Relaxed structures: RhNiSi2

In RhNiSi2, one Si atom in 16 (next to 4 Ni, 2 Rh and 4 Si) was replaced by Ge or Sb. All runs used one cell of 32 atoms, in which the atoms and the lattice relaxed.

RhNiSi2 (P4mm), relaxed in SG4 (VASP):
{"group": "P4mm", "cell": {"a": 3.16, "c": 4.917}, "sites": [["Ni", "1a", 0, 0, 0.9973], ["Rh", "1b", 0.5, 0.5, 0.6589], ["Si", "1a", 0, 0, 0.4669], ["Si", "1b", 0.5, 0.5, 0.1583]]}

RhNiSi2 (P4mm), relaxed in r2SCAN+rVV10 (our DFT code):
{"group": "P4mm", "cell": {"a": 3.168, "c": 4.903}, "sites": [["Ni", "1a", 0, 0, 0.9987], ["Rh", "1b", 0.5, 0.5, 0.6579], ["Si", "1a", 0, 0, 0.4671], ["Si", "1b", 0.5, 0.5, 0.1578]]}

Ge substituting for Si (next to 4 Ni, 2 Rh and 4 Si) in RhNiSi2 (P4mm), 1 in 16, relaxed in r2SCAN (our DFT code):
{"group": "I4mm", "cell": {"a": 9.012, "c": 9.839}, "sites": [["Ge", "2a", 0, 0, 0.5764], ["Ni", "8d", 0, 0.2519, 0.9998], ["Ni", "8d", 0, 0.2581, 0.4993], ["Rh", "2a", 0, 0, 0.3251], ["Rh", "2a", 0, 0, 0.8311], ["Rh", "4b", 0, 0.5, 0.3282], ["Rh", "8c", 0.2499, 0.2499, 0.3284], ["Si", "2a", 0, 0, 0.0774], ["Si", "4b", 0, 0.5, 0.0803], ["Si", "8c", 0.2497, 0.2497, 0.0786], ["Si", "8d", 0, 0.2503, 0.2335], ["Si", "8d", 0, 0.2515, 0.735]]}

Ge substituting for Si (next to 4 Ni, 2 Rh and 4 Si) in RhNiSi2 (P4mm), 1 in 16, relaxed in PBEsol (our DFT code):
{"group": "I4mm", "cell": {"a": 8.984, "c": 9.828}, "sites": [["Ge", "2a", 0, 0, 0.5766], ["Ni", "8d", 0, 0.2517, 0.9991], ["Ni", "8d", 0, 0.2574, 0.4985], ["Rh", "2a", 0, 0, 0.3258], ["Rh", "2a", 0, 0, 0.8317], ["Rh", "4b", 0, 0.5, 0.3287], ["Rh", "8c", 0.2498, 0.2498, 0.329], ["Si", "2a", 0, 0, 0.0774], ["Si", "4b", 0, 0.5, 0.0799], ["Si", "8c", 0.2498, 0.2498, 0.0784], ["Si", "8d", 0, 0.2503, 0.2339], ["Si", "8d", 0, 0.2513, 0.7354]]}

Ge substituting for Si (next to 4 Ni, 2 Rh and 4 Si) in RhNiSi2 (P4mm), 1 in 16, relaxed in SG4 (VASP):
{"group": "I4mm", "cell": {"a": 8.965, "c": 9.844}, "sites": [["Ge", "2a", 0, 0, 0.5772], ["Ni", "8d", 0, 0.2516, 0.9986], ["Ni", "8d", 0, 0.2571, 0.498], ["Rh", "2a", 0, 0, 0.3263], ["Rh", "2a", 0, 0, 0.8321], ["Rh", "4b", 0, 0.5, 0.3291], ["Rh", "8c", 0.2498, 0.2498, 0.3293], ["Si", "2a", 0, 0, 0.0781], ["Si", "4b", 0, 0.5, 0.0804], ["Si", "8c", 0.2498, 0.2498, 0.079], ["Si", "8d", 0, 0.2503, 0.2334], ["Si", "8d", 0, 0.2513, 0.7348]]}

Ge substituting for Si (next to 4 Ni, 2 Rh and 4 Si) in RhNiSi2 (P4mm), 1 in 16, relaxed in r2SCAN+rVV10 (our DFT code):
{"group": "I4mm", "cell": {"a": 8.988, "c": 9.819}, "sites": [["Ge", "2a", 0, 0, 0.5766], ["Ni", "8d", 0, 0.2518, 0.9994], ["Ni", "8d", 0, 0.2577, 0.4989], ["Rh", "2a", 0, 0, 0.3256], ["Rh", "2a", 0, 0, 0.8314], ["Rh", "4b", 0, 0.5, 0.3286], ["Rh", "8c", 0.2499, 0.2499, 0.3288], ["Si", "2a", 0, 0, 0.0775], ["Si", "4b", 0, 0.5, 0.0803], ["Si", "8c", 0.2497, 0.2497, 0.0787], ["Si", "8d", 0, 0.2503, 0.2335], ["Si", "8d", 0, 0.2514, 0.7349]]}

Ge substituting for Si (next to 4 Ni, 2 Rh and 4 Si) in RhNiSi2 (P4mm), 1 in 16, relaxed in HSE06 (our DFT code):
{"group": "I4mm", "cell": {"a": 8.987, "c": 9.807}, "sites": [["Ge", "2a", 0, 0, 0.5766], ["Ni", "8d", 0, 0.2515, 0.9993], ["Ni", "8d", 0, 0.2571, 0.4988], ["Rh", "2a", 0, 0, 0.3252], ["Rh", "2a", 0, 0, 0.8311], ["Rh", "4b", 0, 0.5, 0.3279], ["Rh", "8c", 0.2498, 0.2498, 0.3282], ["Si", "2a", 0, 0, 0.0772], ["Si", "4b", 0, 0.5, 0.0794], ["Si", "8c", 0.2497, 0.2497, 0.0781], ["Si", "8d", 0, 0.2505, 0.2346], ["Si", "8d", 0, 0.2514, 0.7362]]}

Sb substituting for Si (next to 4 Ni, 2 Rh and 4 Si) in RhNiSi2 (P4mm), 1 in 16, relaxed in r2SCAN (our DFT code):
{"group": "I4mm", "cell": {"a": 9.08, "c": 9.879}, "sites": [["Ni", "8d", 0, 0.2555, 0.9995], ["Ni", "8d", 0, 0.2665, 0.4991], ["Rh", "2a", 0, 0, 0.3165], ["Rh", "2a", 0, 0, 0.8347], ["Rh", "4b", 0, 0.5, 0.3287], ["Rh", "8c", 0.2497, 0.2497, 0.8277], ["Sb", "2a", 0, 0, 0.5732], ["Si", "2a", 0, 0, 0.0743], ["Si", "4b", 0, 0.5, 0.0831], ["Si", "8c", 0.2473, 0.2473, 0.0781], ["Si", "8d", 0, 0.2512, 0.233], ["Si", "8d", 0, 0.2556, 0.7385]]}

Sb substituting for Si (next to 4 Ni, 2 Rh and 4 Si) in RhNiSi2 (P4mm), 1 in 16, relaxed in PBEsol (our DFT code):
{"group": "I4mm", "cell": {"a": 9.049, "c": 9.866}, "sites": [["Ni", "8d", 0, 0.255, 0.9988], ["Ni", "8d", 0, 0.2658, 0.4981], ["Rh", "2a", 0, 0, 0.3174], ["Rh", "2a", 0, 0, 0.8352], ["Rh", "4b", 0, 0.5, 0.3292], ["Rh", "8c", 0.2499, 0.2499, 0.8283], ["Sb", "2a", 0, 0, 0.5735], ["Si", "2a", 0, 0, 0.0746], ["Si", "4b", 0, 0.5, 0.0826], ["Si", "8c", 0.2476, 0.2476, 0.0779], ["Si", "8d", 0, 0.2512, 0.2334], ["Si", "8d", 0, 0.2552, 0.7389]]}

Sb substituting for Si (next to 4 Ni, 2 Rh and 4 Si) in RhNiSi2 (P4mm), 1 in 16, relaxed in SG4 (VASP):
{"group": "I4mm", "cell": {"a": 9.03, "c": 9.878}, "sites": [["Ni", "8d", 0, 0.2547, 0.9983], ["Ni", "8d", 0, 0.2655, 0.4975], ["Rh", "2a", 0, 0, 0.3182], ["Rh", "2a", 0, 0, 0.8353], ["Rh", "4b", 0, 0.5, 0.3295], ["Rh", "8c", 0.2499, 0.2499, 0.3287], ["Sb", "2a", 0, 0, 0.5741], ["Si", "2a", 0, 0, 0.0753], ["Si", "4b", 0, 0.5, 0.083], ["Si", "8c", 0.2477, 0.2477, 0.0785], ["Si", "8d", 0, 0.2512, 0.2329], ["Si", "8d", 0, 0.2553, 0.7384]]}

Sb substituting for Si (next to 4 Ni, 2 Rh and 4 Si) in RhNiSi2 (P4mm), 1 in 16, relaxed in r2SCAN+rVV10 (our DFT code):
{"group": "I4mm", "cell": {"a": 9.056, "c": 9.858}, "sites": [["Ni", "8d", 0, 0.2554, 0.9991], ["Ni", "8d", 0, 0.2662, 0.4987], ["Rh", "2a", 0, 0, 0.317], ["Rh", "2a", 0, 0, 0.8349], ["Rh", "4b", 0, 0.5, 0.329], ["Rh", "8c", 0.2498, 0.2498, 0.828], ["Sb", "2a", 0, 0, 0.5734], ["Si", "2a", 0, 0, 0.0745], ["Si", "4b", 0, 0.5, 0.0831], ["Si", "8c", 0.2474, 0.2474, 0.0782], ["Si", "8d", 0, 0.2512, 0.233], ["Si", "8d", 0, 0.2555, 0.7385]]}

Sb substituting for Si (next to 4 Ni, 2 Rh and 4 Si) in RhNiSi2 (P4mm), 1 in 16, relaxed in HSE06 (our DFT code):
{"group": "I4mm", "cell": {"a": 9.05, "c": 9.845}, "sites": [["Ni", "8d", 0, 0.2548, 0.999], ["Ni", "8d", 0, 0.2648, 0.4984], ["Rh", "2a", 0, 0, 0.3173], ["Rh", "2a", 0, 0, 0.835], ["Rh", "4b", 0, 0.5, 0.3282], ["Rh", "8c", 0.2497, 0.2497, 0.8276], ["Sb", "2a", 0, 0, 0.574], ["Si", "2a", 0, 0, 0.0747], ["Si", "4b", 0, 0.5, 0.0818], ["Si", "8c", 0.2472, 0.2472, 0.0778], ["Si", "8d", 0, 0.2513, 0.2339], ["Si", "8d", 0, 0.2553, 0.7395]]}
